Relaxed structures: Sn3Si

Films of Sn3Si with (11-20) faces were cut to different thicknesses. Hydrogen caps every broken bond. The in-plane lattice was held at the bulk's, and all atoms relaxed.

The (11-20) surface of Sn3Si (P3m1), 4.4 Å film, hydrogen-capped, relaxed in PBEsol (Quantum ESPRESSO):
16
Lattice="7.2934 0 0 0 7.6236 0 0 0 18.098" pbc="T T F"
H 3.736 2.891 6.537
H 3.656 7.278 6.523
H 7.031 7.045 6.627
H 0.073 3.233 6.795
Sn 4.231 3.802 7.92
Sn 3.173 6.376 7.916
Si 6.814 3.865 8.047
Sn 0.376 6.302 8.054
Sn 0.376 2.49 10.044
Si 6.814 0.053 10.051
Sn 3.173 2.564 10.182
Sn 4.231 7.614 10.178
H 0.073 7.045 11.303
H 7.031 3.233 11.471
H 3.656 3.466 11.575
H 3.736 6.702 11.561

The (11-20) surface of Sn3Si (P3m1), 6.6 Å film, hydrogen-capped, relaxed in PBEsol (Quantum ESPRESSO):
20
Lattice="7.2934 0 0 0 7.6236 0 0 0 20.3012" pbc="T T F"
H 3.792 2.877 6.48
H 3.606 7.298 6.479
H 6.986 7.03 6.676
H 0.115 3.239 6.861
Sn 4.238 3.801 7.873
Sn 3.168 6.372 7.874
Si 6.819 3.858 8.105
Sn 0.367 6.312 8.103
Si 6.821 0.027 10.151
Sn 0.362 2.508 10.151
Sn 3.185 2.575 10.151
Sn 4.217 7.606 10.151
Si 6.819 3.858 12.196
Sn 0.367 6.312 12.198
Sn 4.238 3.801 12.429
Sn 3.168 6.372 12.428
H 0.115 3.239 13.44
H 6.986 7.03 13.625
H 3.792 2.877 13.821
H 3.606 7.298 13.822

The (11-20) surface of Sn3Si (P3m1), 8.8 Å film, hydrogen-capped, relaxed in PBEsol (Quantum ESPRESSO):
24
Lattice="7.2934 0 0 0 7.6236 0 0 0 22.5044" pbc="T T F"
H 3.835 2.874 6.432
H 3.564 7.295 6.427
H 6.955 7.039 6.74
H 0.144 3.241 6.909
Sn 4.24 3.8 7.837
Sn 3.168 6.369 7.835
Si 6.815 3.86 8.138
Sn 0.374 6.313 8.146
Sn 3.18 2.567 10.111
Sn 4.222 7.606 10.11
Si 6.83 0.017 10.207
Sn 0.352 2.519 10.198
Si 6.83 3.829 12.298
Sn 0.352 6.33 12.306
Sn 4.222 3.794 12.394
Sn 3.18 6.379 12.394
Si 6.815 0.048 14.366
Sn 0.374 2.502 14.358
Sn 3.168 2.557 14.67
Sn 4.24 7.612 14.668
H 0.144 7.052 15.595
H 6.955 3.227 15.765
H 3.564 3.483 16.078
H 3.835 6.686 16.072
